Crystal record: CoNb2Si2 (C2/m)

This crystal was derived from CoTi2Si2 (C2/m) by replacing Ti by Nb.

The geometry is from r2SCAN (VASP, 450 eV cutoff) under symmetry constraints. Values from PBEsol (VASP) and the machine-learned potential PET-OMat-S follow a separate relaxation.

Computing times, on virtual CPUs of a shared Intel Xeon server
Method | k-points | One run
r2SCAN (VASP) | 9×9×4 | 3.2 min on 12 CPUs
PBEsol (VASP) | 9×9×4 | 3.5 min on 2 CPUs
TM (VASP) | 9×9×4 | 6.5 min on 6 CPUs
PET-OMat-S | n/a | under 1 s on 1 CPU
One run is the wall time to compute the 10-atom cell from scratch, at fixed geometry with those k-points, plus any analysis of its bands, orbitals and charges, which differs between methods.

The properties listed below are for a state with no moment on Co. The density of states is a broadened average over interpolated bands, and can be 20% or more from the value at the Fermi level itself.

The crystal is monoclinic (C2/m). Its primitive cell in JSON:
{"lattice_angstrom": [[4.8389, -1.829, -0.0281], [4.8389, 1.829, -0.0281], [-4.3472, 0.0, 7.977]], "species": ["Si", "Si", "Si", "Si", "Nb", "Nb", "Nb", "Nb", "Co", "Co"], "fractional": [[0.3582, 0.3582, 0.9333], [0.6418, 0.6418, 0.0667], [0.4828, 0.4828, 0.6198], [0.5172, 0.5172, 0.3802], [0.0155, 0.0155, 0.1795], [0.9845, 0.9845, 0.8205], [0.191, 0.191, 0.6045], [0.809, 0.809, 0.3955], [0.2846, 0.2846, 0.1323], [0.7154, 0.7154, 0.8677]]}

Property | Method and value
Formation energy (eV/atom) | r2SCAN gives −0.674, PBEsol gives −0.751, PET-OMat-S gives −0.669
Volume per atom (Å³) | r2SCAN gives 14.07, PBEsol gives 13.91, PET-OMat-S gives 14.38
Bulk modulus (GPa) | PET-OMat-S gives 201
Density of states at E_F (states/eV per atom) | r2SCAN gives 0.50, PBEsol gives 0.55

It has no band gap in r2SCAN, and the states at the Fermi level are mainly Co d and Nb d.

At 0 K, PET-OMat-S finds no imaginary vibration in a supercell of 40 atoms.